Crystal record: W4FeNiB4 (C2/m)

The starting structure is that of W2CoB2 (Immm), with Co replaced by equal parts of Fe and Ni in one ordered arrangement.

How was it computed?
We optimised the atoms and lattice with plane-wave PBEsol in VASP, keeping the symmetry. For comparison we relaxed it with the machine-learned potential MACE-MPA-0.

Computing times, on virtual CPUs of a shared server
Method | k-points | One run
PBEsol (VASP) | 10×10×4 | 4.2 min on 2 CPUs
r2SCAN (VASP) | 10×10×4 | 6.2 min on 6 CPUs
MACE-MPA-0 | n/a | under 1 s on 1 CPU
One run is the wall time to compute the 10-atom cell from scratch, at fixed geometry with those k-points, plus any analysis of its bands, orbitals and charges, which differs between methods.

The density of states is a broadened average over interpolated bands, and can be 20% or more from the value at the Fermi level itself. The properties listed below are for a state with no moment on Fe or Ni.

Where are the atoms?
data_W4FeNiB4
_symmetry_space_group_name_H-M 'C2/m'
_symmetry_Int_Tables_number 12
_cell_length_a 8.401
_cell_length_b 3.165
_cell_length_c 8.392
_cell_angle_alpha 90
_cell_angle_beta 114.44
_cell_angle_gamma 90
loop_
_atom_site_label
_atom_site_fract_x
_atom_site_fract_y
_atom_site_fract_z
B1 0.1458 0 0.646
B2 0.6494 0 0.1488
Fe1 0 0.5 0.5
Ni1 0 0 0
W1 0.1497 0 0.353
W2 0.3504 0 0.1511

What does the calculation predict?
Formation energy (eV/atom): PBEsol gives −0.500, MACE-MPA-0 gives −0.440
Volume per atom (Å³): PBEsol gives 10.16, MACE-MPA-0 gives 10.43
Bulk modulus (GPa): MACE-MPA-0 gives 369
Density of states at E_F (states/eV per atom): PBEsol gives 0.39

It has no band gap in PBEsol, and the states at the Fermi level are mainly W d and Fe d.

What is known of its stability?
At 0 K, MACE-MPA-0 finds no imaginary vibration in a supercell of 80 atoms.